Relaxed structures: CsRbS2

In CsRbS2, every Rb atom was replaced by Na or K. Each began in the structure of CsRbS2, and the atoms and the lattice relaxed within its symmetry.

CsRbS2 (Imm2), relaxed in LDA (GPAW):
{"group": "Imm2", "cell": {"a": 4.903, "b": 7.029, "c": 8.448}, "sites": [["Cs", "2a", 0, 0, 0.0105], ["Rb", "2a", 0, 0, 0.5445], ["S", "4d", 0, 0.3505, 0.2698]]}

CsRbS2 (Imm2), relaxed in r2SCAN+D3(BJ) (VASP):
{"group": "Imm2", "cell": {"a": 5.023, "b": 7.202, "c": 8.723}, "sites": [["Cs", "2a", 0, 0, 0.0111], ["Rb", "2a", 0, 0, 0.5442], ["S", "4d", 0, 0.3536, 0.2697]]}

CsRbS2 (Imm2), relaxed in rMS-RPBEl (VASP):
{"group": "Imm2", "cell": {"a": 5.276, "b": 7.425, "c": 9.172}, "sites": [["Cs", "2a", 0, 0, 0.0018], ["Rb", "2a", 0, 0, 0.5538], ["S", "4d", 0, 0.3561, 0.2695]]}

CsNaS2 (Imm2), unstable to distortion according to a learned potential, relaxed in PBEsol (VASP):
{"group": "Imm2", "cell": {"a": 4.504, "b": 7.453, "c": 8.484}, "sites": [["Cs", "2a", 0, 0, 0.0171], ["Na", "2a", 0, 0, 0.5876], ["S", "4d", 0, 0.3575, 0.245]]}

CsNaS2 (Imm2), unstable to distortion according to a learned potential, relaxed in r2SCAN (VASP):
{"group": "Imm2", "cell": {"a": 4.537, "b": 7.671, "c": 8.673}, "sites": [["Cs", "2a", 0, 0, 0.0184], ["Na", "2a", 0, 0, 0.5962], ["S", "4d", 0, 0.3614, 0.24]]}

CsNaS2 (Imm2), unstable to distortion according to a learned potential, relaxed in LDA (GPAW):
{"group": "Imm2", "cell": {"a": 4.39, "b": 7.398, "c": 8.158}, "sites": [["Cs", "2a", 0, 0, 0.0246], ["Na", "2a", 0, 0, 0.5796], ["S", "4d", 0, 0.3569, 0.2452]]}

CsNaS2 (Imm2), unstable to distortion according to a learned potential, relaxed in rMS-RPBEl (VASP):
{"group": "Imm2", "cell": {"a": 4.711, "b": 7.741, "c": 9.429}, "sites": [["Cs", "2a", 0, 0, 0.0021], ["Na", "2a", 0, 0, 0.6164], ["S", "4d", 0, 0.3609, 0.238]]}

CsKS2 (Imm2), relaxed in LDA (GPAW):
{"group": "Imm2", "cell": {"a": 4.754, "b": 7.05, "c": 8.311}, "sites": [["Cs", "2a", 0, 0, 0.0151], ["K", "2a", 0, 0, 0.55], ["S", "4d", 0, 0.3508, 0.2648]]}

CsKS2 (Imm2), relaxed in r2SCAN+D3(BJ) (VASP):
{"group": "Imm2", "cell": {"a": 4.875, "b": 7.217, "c": 8.58}, "sites": [["Cs", "2a", 0, 0, 0.0152], ["K", "2a", 0, 0, 0.5502], ["S", "4d", 0, 0.3538, 0.2646]]}

CsKS2 (Imm2), relaxed in rMS-RPBEl (VASP):
{"group": "Imm2", "cell": {"a": 5.132, "b": 7.417, "c": 9.063}, "sites": [["Cs", "2a", 0, 0, 0.0045], ["K", "2a", 0, 0, 0.5626], ["S", "4d", 0, 0.3559, 0.2638]]}

CsKS2 (Imm2), held on the lattice of CsRbS2, relaxed in HSE06 (VASP):
{"group": "Imm2", "cell": {"a": 5.126, "b": 7.192, "c": 8.857}, "sites": [["Cs", "2a", 0, 0, 0.0023], ["K", "2a", 0, 0, 0.5629], ["S", "4d", 0, 0.3536, 0.2647]]}

CsKS2 (Imm2), held on the lattice of CsRbS2, relaxed in PBEsol (VASP):
{"group": "Imm2", "cell": {"a": 5.021, "b": 7.111, "c": 8.674}, "sites": [["Cs", "2a", 0, 0, 0.0042], ["K", "2a", 0, 0, 0.56], ["S", "4d", 0, 0.3513, 0.2652]]}

CsKS2 (Imm2), held on the lattice of CsRbS2, relaxed in r2SCAN (VASP):
{"group": "Imm2", "cell": {"a": 5.093, "b": 7.241, "c": 8.791}, "sites": [["Cs", "2a", 0, 0, 0.0061], ["K", "2a", 0, 0, 0.5605], ["S", "4d", 0, 0.3538, 0.264]]}

CsKS2 (Imm2), held on the lattice of CsRbS2, relaxed in LDA (GPAW):
{"group": "Imm2", "cell": {"a": 4.903, "b": 7.029, "c": 8.449}, "sites": [["Cs", "2a", 0, 0, 0.008], ["K", "2a", 0, 0, 0.5571], ["S", "4d", 0, 0.3501, 0.2648]]}

CsKS2 (Imm2), held on the lattice of CsRbS2, relaxed in rMS-RPBEl (VASP):
{"group": "Imm2", "cell": {"a": 5.278, "b": 7.43, "c": 9.172}, "sites": [["Cs", "2a", 0, 0, 0.0001], ["K", "2a", 0, 0, 0.5675], ["S", "4d", 0, 0.356, 0.2635]]}
